Crystal record: HfTiGa4 (Pmmm)

HfTiGa4 was built from HfVGa4 (Pmmm; itself made from HfB2 by substitution) by replacing V by Ti.

We optimised the atoms and lattice with plane-wave PBE in GPAW, keeping the symmetry. For comparison we relaxed it with the machine-learned potential PET-OMat-S.

Computing times, on virtual CPUs of a shared server
Method | k-points | One run
PBE (GPAW) | 9×12×4 | 2.1 min on 2 CPUs
PET-OMat-S | n/a | under 1 s on 1 CPU
One run is the wall time to compute the 6-atom cell from scratch, at fixed geometry with those k-points, plus any analysis of its bands, orbitals and charges, which differs between methods.

The density of states is a broadened average over interpolated bands, and can be 20% or more from the value at the Fermi level itself.

Orthorhombic, Pmmm (No. 47), with a = 2.933 Å, b = 4.084 Å, c = 8.605 Å
Ti 1a (0, 0, 0)
Ga 2t (1/2, 1/2, 0.155), 2s (1/2, 0, 0.330)
Hf 1g (0, 1/2, 1/2)

Property | Method and value
Formation energy (eV/atom) | PBE gives −0.293, PET-OMat-S gives −0.290
Volume per atom (Å³) | PBE gives 17.18, PET-OMat-S gives 17.12
Bulk modulus (GPa) | PET-OMat-S gives 93
Density of states at E_F (states/eV per atom) | PBE gives 0.48

It has no band gap in PBE, and the states at the Fermi level are mainly Ti d and Hf d.

At 0 K, PET-OMat-S finds it unstable, with imaginary vibration in a supercell of 48 atoms (down to 30i cm⁻¹).